Triclinic Ca4Mn2Fe7O17 from first principles

The starting structure is that of Ca4Fe9O17 (C2), with the Fe on one of its sites replaced by Mn.

Method
VASP relaxed the atoms and the lattice in PBE+U, with PBE PAW potentials (O, Ca_pv, Mn_pv, Fe_pv), a 520 eV cutoff, Gaussian smearing of 0.05 eV, U = 3.9 eV on Mn d, U = 5.3 eV on Fe d and 4×4×2 k-points along the computed cell's own vectors. r2SCAN was run once at that geometry, with no U, from the same starting spins. The spins are collinear and spin–orbit coupling is left out, so no moment has an orbital part. An atom's moment is the part within a sphere round it, so the atoms' moments needn't add up to the cell's. In a test, such moments on V to Ni lay typically 0.2 to 0.4 μB from measured ordered moments. In a test, a search of spin orders like the one below ended with antiparallel spins for three in four known antiferromagnets, and with parallel ones for seven in eight ferromagnets.

Computing times, on virtual CPUs of a shared Intel Xeon server
Method | k-points | Work | Runs | Total CPU time
PBE+U (VASP) | 4×4×2 | 1 cell of 30 atoms, relaxed | 15 | 14 h
r2SCAN (VASP) | 4×4×2 | 1 cell of 30 atoms, fixed geometry | 1 | 2.8 h
A total includes any relaxation, mostly from another method's geometry, and further runs for band edges, spin states, other properties or references, whose cells and meshes can differ.

The relaxed crystal lies within 0.1 Å of the higher symmetry C2. In a test of crystals so near a higher symmetry, about one in twenty had stopped over 1 meV per atom short of its minimum. In a metal, r2SCAN tends to overstate moments. The PBE+U formation energy is against the pure elements, each relaxed by the same method but with no U on Mn or Fe. It includes the fitted corrections of Wang et al. (2021) that the Materials Project uses: −0.687 eV for each O, −1.668 eV for each Mn and −2.256 eV for each Fe. In a test on known compounds, such values lay typically 0.05 eV per atom from measured enthalpies, and over 0.18 in one case of ten. It doesn't show whether the crystal is stable against other compounds.

Results
Net spin moment of the 30-atom cell: PBE+U gives 16.00 μB, r2SCAN gives 15.94 μB
Formation energy: PBE+U gives −2.179 eV/atom
Volume: PBE+U gives 12.24 Å³ per atom

In PBE+U the state given has antiparallel spins that don't cancel, and no gap or one of under 0.1 eV. Its spins started with sizes of 5 μB on Mn and 5 μB on Fe. The crystal was first relaxed from a start with parallel spins, and two other patterns of signs were then tried at that geometry. The lower lay 64 meV per atom of Fe or Mn below the first state, so it was relaxed in its turn and is the one given. The first had parallel spins, with a net moment of 44.00 μB for this cell. An order that wasn't tried may lie lower. The relaxation kept the symmetry of the atoms and their starting spins. Any distortions of under 0.02 Å were then averaged out. The crystal started in the space group C2 and ended in P1. That change may belong to this one state at 0 K, and need not be seen in a sample.

Structure
The crystal is triclinic (P1). Its 30-atom cell in POSCAR format:
Ca4Mn2Fe7O17
1.0
5.2964 -3.053 -0.0016
5.2912 3.044 0.0075
-1.7379 0.0184 11.3802
O Ca Mn Fe
17 4 2 7
Direct
0.8286 0.8345 0.005
0.1721 0.1594 0.9954
0.8205 0.1373 0.8306
0.8654 0.1786 0.1695
0.1383 0.4588 0.8299
0.5413 0.862 0.1719
0.4632 0.8198 0.8294
0.1802 0.5394 0.1689
0.5003 0.5046 0.0001
0.5979 0.0955 0.5942
0.9035 0.4022 0.4059
0.0954 0.6089 0.5939
0.39 0.9051 0.4059
0.8986 0.9037 0.3966
0.0977 0.0989 0.6031
0.4039 0.3971 0.4073
0.6033 0.595 0.5927
0.4614 0.4608 0.7511
0.5391 0.5376 0.2489
0.2075 0.2083 0.2511
0.7937 0.7923 0.7489
0.1332 0.1299 0.7874
0.8668 0.8698 0.2125
0.5009 0.829 0.0005
0.1712 0.4991 0.9996
0.8301 0.1701 0.9998
0.7457 0.7526 0.4873
0.2471 0.2536 0.5127
0.2505 0.7491 0.4997
0.7495 0.2501 0.5002

Spin moments in μB, in the same order of atoms:
PBE+U: 0.14 0.14 0.10 0.10 0.10 −0.07 −0.07 0.09 0.08 0.27 0.27 0.27 0.27 0.27 0.27 0.28 0.28 0.00 0.01 0.01 0.01 −4.29 −4.27 −4.19 4.23 4.23 4.28 4.28 4.29 4.28
r2SCAN: 0.13 0.12 0.10 0.09 0.09 −0.12 −0.12 0.09 0.10 0.34 0.34 0.34 0.34 0.31 0.31 0.35 0.35 0.00 0.00 0.00 0.00 −4.07 −4.05 −3.90 3.99 3.99 4.11 4.11 4.12 4.12